Relaxed structures: Pb6SSe3Te2

In Pb6SSe3Te2, one Pb atom in 18 (site 6 of 6) was replaced by Li, In or Sb. All runs used one cell of 36 atoms, in which the atoms and the lattice relaxed.

Pb6SSe3Te2 (P3m1), relaxed in r2SCAN:
{"group": "P3m1", "cell": {"a": 4.431, "c": 21.678}, "sites": [["Pb", "1a", 0, 0, 0.1464], ["Pb", "1a", 0, 0, 0.6729], ["Pb", "1b", "1/3", "2/3", 0.5115], ["Pb", "1b", "1/3", "2/3", 0.9971], ["Pb", "1c", "2/3", "1/3", 0.329], ["Pb", "1c", "2/3", "1/3", 0.8349], ["S", "1c", "2/3", "1/3", 0.0714], ["Se", "1a", 0, 0, 0.9152], ["Se", "1b", "1/3", "2/3", 0.7529], ["Se", "1c", "2/3", "1/3", 0.591], ["Te", "1a", 0, 0, 0.4194], ["Te", "1b", "1/3", "2/3", 0.2373]]}

Pb6SSe3Te2 (P3m1), relaxed in r2SCAN+rVV10:
{"group": "P3m1", "cell": {"a": 4.404, "c": 21.533}, "sites": [["Pb", "1a", 0, 0, 0.146], ["Pb", "1a", 0, 0, 0.673], ["Pb", "1b", "1/3", "2/3", 0.3289], ["Pb", "1b", "1/3", "2/3", 0.8349], ["Pb", "1c", "2/3", "1/3", 0.5116], ["Pb", "1c", "2/3", "1/3", 0.997], ["S", "1b", "1/3", "2/3", 0.0714], ["Se", "1a", 0, 0, 0.9153], ["Se", "1b", "1/3", "2/3", 0.5911], ["Se", "1c", "2/3", "1/3", 0.7531], ["Te", "1a", 0, 0, 0.4195], ["Te", "1c", "2/3", "1/3", 0.2372]]}

Li substituting for Pb (site 6 of 6) in Pb6SSe3Te2 (P3m1), 1 in 18, relaxed in r2SCAN:
{"group": "P31m", "cell": {"a": 7.607, "c": 21.637}, "sites": [["Li", "1a", 0, 0, 0.1664], ["Pb", "1a", 0, 0, 0.6715], ["Pb", "2b", "1/3", "2/3", 0.1656], ["Pb", "2b", "1/3", "2/3", 0.6715], ["Pb", "3c", 0, 0.3324, 0.8565], ["Pb", "3c", 0, 0.3339, 0.3225], ["Pb", "3c", 0, 0.6656, 0.0087], ["Pb", "3c", 0, 0.6674, 0.4866], ["S", "1a", 0, 0, 0.9289], ["S", "2b", "1/3", "2/3", 0.929], ["Se", "1a", 0, 0, 0.407], ["Se", "2b", "1/3", "2/3", 0.4073], ["Se", "3c", 0, 0.3273, 0.0871], ["Se", "3c", 0, 0.6741, 0.2439], ["Te", "3c", 0, 0.3338, 0.5796], ["Te", "3c", 0, 0.6659, 0.7626]]}

Li substituting for Pb (site 6 of 6) in Pb6SSe3Te2 (P3m1), 1 in 18, relaxed in PBEsol:
{"group": "P31m", "cell": {"a": 7.51, "c": 21.374}, "sites": [["Li", "1a", 0, 0, 0.165], ["Pb", "1a", 0, 0, 0.6718], ["Pb", "2b", "1/3", "2/3", 0.1656], ["Pb", "2b", "1/3", "2/3", 0.6716], ["Pb", "3c", 0, 0.3322, 0.8569], ["Pb", "3c", 0, 0.3349, 0.3224], ["Pb", "3c", 0, 0.665, 0.0084], ["Pb", "3c", 0, 0.6678, 0.4865], ["S", "1a", 0, 0, 0.9295], ["S", "2b", "1/3", "2/3", 0.9294], ["Se", "1a", 0, 0, 0.4066], ["Se", "2b", "1/3", "2/3", 0.4069], ["Se", "3c", 0, 0.3253, 0.0875], ["Se", "3c", 0, 0.6753, 0.2434], ["Te", "3c", 0, 0.3338, 0.5796], ["Te", "3c", 0, 0.6658, 0.7631]]}

Li substituting for Pb (site 6 of 6) in Pb6SSe3Te2 (P3m1), 1 in 18, relaxed in r2SCAN+rVV10:
{"group": "P31m", "cell": {"a": 7.559, "c": 21.499}, "sites": [["Li", "1a", 0, 0, 0.1652], ["Pb", "1a", 0, 0, 0.6716], ["Pb", "2b", "1/3", "2/3", 0.1655], ["Pb", "2b", "1/3", "2/3", 0.6714], ["Pb", "3c", 0, 0.3324, 0.8567], ["Pb", "3c", 0, 0.3343, 0.3222], ["Pb", "3c", 0, 0.6654, 0.0086], ["Pb", "3c", 0, 0.6675, 0.4864], ["S", "1a", 0, 0, 0.9296], ["S", "2b", "1/3", "2/3", 0.9294], ["Se", "1a", 0, 0, 0.4066], ["Se", "2b", "1/3", "2/3", 0.4072], ["Se", "3c", 0, 0.3254, 0.0875], ["Se", "3c", 0, 0.6754, 0.2435], ["Te", "3c", 0, 0.3338, 0.5796], ["Te", "3c", 0, 0.6658, 0.763]]}

In substituting for Pb (site 6 of 6) in Pb6SSe3Te2 (P3m1), 1 in 18, spin-polarized, relaxed in r2SCAN:
{"group": "P31m", "cell": {"a": 7.658, "c": 21.603}, "sites": [["In", "1a", 0, 0, 0.1653], ["Pb", "1a", 0, 0, 0.6713], ["Pb", "2b", "1/3", "2/3", 0.1653], ["Pb", "2b", "1/3", "2/3", 0.6713], ["Pb", "3c", 0, 0.333, 0.8549], ["Pb", "3c", 0, 0.3349, 0.3255], ["Pb", "3c", 0, 0.6651, 0.005], ["Pb", "3c", 0, 0.6669, 0.4878], ["S", "1a", 0, 0, 0.9298], ["S", "2b", "1/3", "2/3", 0.9294], ["Se", "1a", 0, 0, 0.4069], ["Se", "2b", "1/3", "2/3", 0.4078], ["Se", "3c", 0, 0.325, 0.0869], ["Se", "3c", 0, 0.6754, 0.2444], ["Te", "3c", 0, 0.3334, 0.5799], ["Te", "3c", 0, 0.6667, 0.763]]}

In substituting for Pb (site 6 of 6) in Pb6SSe3Te2 (P3m1), 1 in 18, spin-polarized, relaxed in PBEsol:
{"group": "P31m", "cell": {"a": 7.555, "c": 21.344}, "sites": [["In", "1a", 0, 0, 0.1652], ["Pb", "1a", 0, 0, 0.6714], ["Pb", "2b", "1/3", "2/3", 0.1653], ["Pb", "2b", "1/3", "2/3", 0.6716], ["Pb", "3c", 0, 0.3318, 0.8556], ["Pb", "3c", 0, 0.3368, 0.3254], ["Pb", "3c", 0, 0.6635, 0.0049], ["Pb", "3c", 0, 0.6685, 0.4875], ["S", "1a", 0, 0, 0.93], ["S", "2b", "1/3", "2/3", 0.9291], ["Se", "1a", 0, 0, 0.4063], ["Se", "2b", "1/3", "2/3", 0.4079], ["Se", "3c", 0, 0.3245, 0.0866], ["Se", "3c", 0, 0.6759, 0.2442], ["Te", "3c", 0, 0.334, 0.5799], ["Te", "3c", 0, 0.6665, 0.7632]]}

In substituting for Pb (site 6 of 6) in Pb6SSe3Te2 (P3m1), 1 in 18, spin-polarized, relaxed in r2SCAN+rVV10:
{"group": "P31m", "cell": {"a": 7.61, "c": 21.465}, "sites": [["In", "1a", 0, 0, 0.1651], ["Pb", "1a", 0, 0, 0.6712], ["Pb", "2b", "1/3", "2/3", 0.1651], ["Pb", "2b", "1/3", "2/3", 0.6713], ["Pb", "3c", 0, 0.3327, 0.855], ["Pb", "3c", 0, 0.3358, 0.3252], ["Pb", "3c", 0, 0.6644, 0.0049], ["Pb", "3c", 0, 0.6674, 0.4875], ["S", "1a", 0, 0, 0.9303], ["S", "2b", "1/3", "2/3", 0.9297], ["Se", "1a", 0, 0, 0.4068], ["Se", "2b", "1/3", "2/3", 0.4078], ["Se", "3c", 0, 0.3242, 0.0871], ["Se", "3c", 0, 0.676, 0.2443], ["Te", "3c", 0, 0.3335, 0.58], ["Te", "3c", 0, 0.6667, 0.7633]]}

Sb substituting for Pb (site 6 of 6) in Pb6SSe3Te2 (P3m1), 1 in 18, relaxed in r2SCAN (doubtful):
{"group": "P31m", "cell": {"a": 7.642, "c": 21.836}, "sites": [["Pb", "1a", 0, 0, 0.6738], ["Pb", "2b", "1/3", "2/3", 0.163], ["Pb", "2b", "1/3", "2/3", 0.6737], ["Pb", "3c", 0, 0.3326, 0.3295], ["Pb", "3c", 0, 0.3332, 0.8561], ["Pb", "3c", 0, 0.6647, 0.4913], ["Pb", "3c", 0, 0.6664, 0.0052], ["S", "1a", 0, 0, 0.9277], ["S", "2b", "1/3", "2/3", 0.9283], ["Sb", "1a", 0, 0, 0.1716], ["Se", "1a", 0, 0, 0.4035], ["Se", "2b", "1/3", "2/3", 0.4059], ["Se", "3c", 0, 0.3306, 0.085], ["Se", "3c", 0, 0.6917, 0.2401], ["Te", "3c", 0, 0.333, 0.579], ["Te", "3c", 0, 0.6668, 0.7621]]}

Sb substituting for Pb (site 6 of 6) in Pb6SSe3Te2 (P3m1), 1 in 18, relaxed in PBEsol:
{"group": "P31m", "cell": {"a": 7.539, "c": 21.511}, "sites": [["Pb", "1a", 0, 0, 0.6715], ["Pb", "2b", "1/3", "2/3", 0.1654], ["Pb", "2b", "1/3", "2/3", 0.6716], ["Pb", "3c", 0, 0.3342, 0.8547], ["Pb", "3c", 0, 0.3347, 0.327], ["Pb", "3c", 0, 0.6664, 0.4886], ["Pb", "3c", 0, 0.6665, 0.0037], ["S", "1a", 0, 0, 0.931], ["S", "2b", "1/3", "2/3", 0.9298], ["Sb", "1a", 0, 0, 0.1655], ["Se", "1a", 0, 0, 0.4054], ["Se", "2b", "1/3", "2/3", 0.407], ["Se", "3c", 0, 0.3188, 0.0879], ["Se", "3c", 0, 0.6825, 0.2425], ["Te", "3c", 0, 0.3332, 0.5797], ["Te", "3c", 0, 0.6668, 0.7633]]}

Sb substituting for Pb (site 6 of 6) in Pb6SSe3Te2 (P3m1), 1 in 18, relaxed in r2SCAN+rVV10:
{"group": "P31m", "cell": {"a": 7.597, "c": 21.602}, "sites": [["Pb", "1a", 0, 0, 0.6719], ["Pb", "2b", "1/3", "2/3", 0.1649], ["Pb", "2b", "1/3", "2/3", 0.6719], ["Pb", "3c", 0, 0.3342, 0.8549], ["Pb", "3c", 0, 0.3343, 0.3271], ["Pb", "3c", 0, 0.666, 0.4889], ["Pb", "3c", 0, 0.6667, 0.0043], ["S", "1a", 0, 0, 0.9309], ["S", "2b", "1/3", "2/3", 0.9298], ["Sb", "1a", 0, 0, 0.1665], ["Se", "1a", 0, 0, 0.4047], ["Se", "2b", "1/3", "2/3", 0.4067], ["Se", "3c", 0, 0.3209, 0.0876], ["Se", "3c", 0, 0.6845, 0.242], ["Te", "3c", 0, 0.3332, 0.5795], ["Te", "3c", 0, 0.6668, 0.7631]]}
